Relaxed structures: LiGaSe2

In LiGaSe2, one Li atom in 8 was replaced by Na, Co or Cd. All runs used one cell of 32 atoms, in which the atoms and the lattice relaxed.

LiGaSe2 (P-4m2), relaxed in PBEsol (GPAW):
{"group": "P-4m2", "cell": {"a": 3.905, "c": 6.046}, "sites": [["Ga", "1c", 0.5, 0.5, 0.5], ["Li", "1a", 0, 0, 0], ["Se", "2g", 0, 0.5, 0.7405]]}

Na substituting for Li in LiGaSe2 (P-4m2), 1 in 8, relaxed in PBEsol (GPAW):
{"group": "I-42m", "cell": {"a": 11.058, "c": 12.325}, "sites": [["Ga", "16j", 0.0004, 0.2523, 0.7547], ["Li", "2a", 0, 0, 0], ["Li", "4c", 0, 0.5, 0], ["Li", "8i", 0.25, 0.25, 0.9991], ["Na", "2b", 0, 0, 0.5], ["Se", "8i", 0.1249, 0.1249, 0.1287], ["Se", "8i", 0.1328, 0.1328, 0.6409], ["Se", "16j", 0.1212, 0.3733, 0.3703]]}

Co substituting for Li in LiGaSe2 (P-4m2), 1 in 8, spin-polarized, relaxed in PBEsol (GPAW):
{"group": "I-42m", "cell": {"a": 11.065, "c": 11.943}, "sites": [["Co", "2b", 0, 0, 0.5], ["Ga", "16j", 0.0006, 0.2486, 0.7478], ["Li", "2a", 0, 0, 0], ["Li", "4c", 0, 0.5, 0], ["Li", "8i", 0.2496, 0.2496, 0.5016], ["Se", "8i", 0.1193, 0.1193, 0.3795], ["Se", "8i", 0.1257, 0.1257, 0.8704], ["Se", "16j", 0.1242, 0.3733, 0.1299]]}

Cd substituting for Li in LiGaSe2 (P-4m2), 1 in 8, relaxed in PBEsol (GPAW):
{"group": "I-42m", "cell": {"a": 11.217, "c": 12.007}, "sites": [["Cd", "2b", 0, 0, 0.5], ["Ga", "16j", 0.003, 0.2529, 0.2491], ["Li", "2a", 0, 0, 0], ["Li", "4c", 0, 0.5, 0], ["Li", "8i", 0.2457, 0.2457, 0.997], ["Se", "8i", 0.124, 0.124, 0.1305], ["Se", "8i", 0.1317, 0.1317, 0.6314], ["Se", "16j", 0.1238, 0.3745, 0.8713]]}
